Relaxed structures: Zr2Ti3N5

One point defect at a time was put into Zr2Ti3N5: N vacancy (next to 2 Ti and 4 Zr); Ti-on-Zr antisite. The perfect cell has 30 atoms. Its lattice was held, and the atoms relaxed.

Zr2Ti3N5 (C2/m), relaxed in r2SCAN (VASP):
{"group": "C2/m", "cell": {"a": 10.321, "b": 3.108, "c": 7.613, "beta": 119.41}, "sites": [["N", "2c", 0, 0, 0.5], ["N", "4i", 0.1039, 0.5, 0.9076], ["N", "4i", 0.2026, 0, 0.289], ["Ti", "2a", 0, 0, 0], ["Ti", "4i", 0.2084, 0, 0.8139], ["Zr", "4i", 0.0958, 0.5, 0.391]]}

Zr2Ti3N5 (C2/m), relaxed in PBEsol (VASP):
{"group": "C2/m", "cell": {"a": 10.236, "b": 3.084, "c": 7.556, "beta": 119.46}, "sites": [["N", "2c", 0, 0, 0.5], ["N", "4i", 0.1041, 0.5, 0.9086], ["N", "4i", 0.2025, 0, 0.2872], ["Ti", "2a", 0, 0, 0], ["Ti", "4i", 0.2064, 0, 0.8123], ["Zr", "4i", 0.0969, 0.5, 0.3921]]}

A neutral N vacancy (next to 2 Ti and 4 Zr) in Zr2Ti3N5 (C2/m), 30-atom cell, relaxed in r2SCAN (VASP):
{"group": "C2/m", "cell": {"a": 10.321, "b": 9.324, "c": 7.613, "beta": 119.41}, "sites": [["N", "4h", 0, 0.332, 0.5], ["N", "4i", 0.1013, 0.5, 0.906], ["N", "4i", 0.2029, 0, 0.2893], ["N", "8j", 0.105, 0.1665, 0.9068], ["N", "8j", 0.2015, 0.333, 0.2877], ["Ti", "2a", 0, 0, 0], ["Ti", "4g", 0, 0.3285, 0], ["Ti", "4i", 0.2131, 0, 0.8227], ["Ti", "8j", 0.2089, 0.3341, 0.8111], ["Zr", "4i", 0.0966, 0.5, 0.3929], ["Zr", "8j", 0.098, 0.1683, 0.3901]]}

A neutral N vacancy (next to 2 Ti and 4 Zr) in Zr2Ti3N5 (C2/m), 30-atom cell, relaxed in PBEsol (VASP):
{"group": "C2/m", "cell": {"a": 10.236, "b": 9.253, "c": 7.556, "beta": 119.46}, "sites": [["N", "4h", 0, 0.3317, 0.5], ["N", "4i", 0.1014, 0.5, 0.9067], ["N", "4i", 0.2025, 0, 0.2879], ["N", "8j", 0.1051, 0.1661, 0.9072], ["N", "8j", 0.2021, 0.3332, 0.287], ["Ti", "2a", 0, 0, 0], ["Ti", "4g", 0, 0.3284, 0], ["Ti", "4i", 0.2131, 0, 0.8237], ["Ti", "8j", 0.207, 0.3337, 0.8096], ["Zr", "4i", 0.0975, 0.5, 0.3935], ["Zr", "8j", 0.0989, 0.1689, 0.3902]]}

A neutral Ti-on-Zr antisite in Zr2Ti3N5 (C2/m), 30-atom cell, relaxed in r2SCAN (VASP):
30
Lattice="5.1607 -4.6622 0.0059 5.1607 4.6622 0.0059 -3.7457 0 6.6275" pbc="T T T"
Ti 10.308 0 0.012
N 3.745 -3.093 0.619
N 3.74 0 0.62
N 3.745 3.093 0.619
Ti 2.297 -1.537 1.247
Ti 7.477 0 1.234
Ti 2.297 1.537 1.247
N 6.162 -1.552 1.922
N 6.162 1.552 1.922
N 1.024 0 1.962
Zr 4.698 -3.124 2.614
Zr 4.66 0 2.619
Zr 4.698 3.124 2.614
N 3.261 -1.525 3.338
N 8.432 0 3.328
N 3.261 1.525 3.338
Zr 1.893 -3.078 4.045
Zr 1.893 3.078 4.045
Ti 1.924 0 4.05
N 0.441 -1.515 4.7
N 5.578 0 4.715
N 0.441 1.515 4.7
Ti 4.222 -1.508 5.405
Ti -0.852 0 5.373
Ti 4.222 1.508 5.405
N 2.839 -3.114 6.023
N 2.809 0 5.968
N 2.839 3.114 6.023
Ti 1.434 -1.513 6.604
Ti 1.434 1.513 6.604

A neutral Ti-on-Zr antisite in Zr2Ti3N5 (C2/m), 30-atom cell, relaxed in PBEsol (VASP):
30
Lattice="5.1182 -4.6265 0.0024 5.1182 4.6265 0.0024 -3.7193 0 6.5769" pbc="T T T"
Ti 10.227 0 0.006
N 3.714 -3.07 0.605
N 3.711 0 0.605
N 3.714 3.07 0.605
Ti 2.294 -1.53 1.247
Ti 7.425 0 1.227
Ti 2.294 1.53 1.247
N 6.117 -1.54 1.891
N 1.018 0 1.941
N 6.117 1.54 1.891
Zr 4.661 -3.095 2.596
Zr 4.631 0 2.598
Zr 4.661 3.095 2.596
N 3.227 -1.508 3.31
N 8.362 0 3.294
N 3.227 1.508 3.31
Zr 1.867 -3.058 4.004
Ti 1.896 0 4.008
Zr 1.867 3.058 4.004
N 0.433 -1.499 4.671
N 5.523 0 4.689
N 0.433 1.499 4.671
Ti 4.179 -1.51 5.345
Ti -0.871 0 5.326
Ti 4.179 1.51 5.345
N 2.784 0 5.921
N 2.81 -3.088 5.979
N 2.81 3.088 5.979
Ti 1.415 -1.511 6.553
Ti 1.415 1.511 6.553
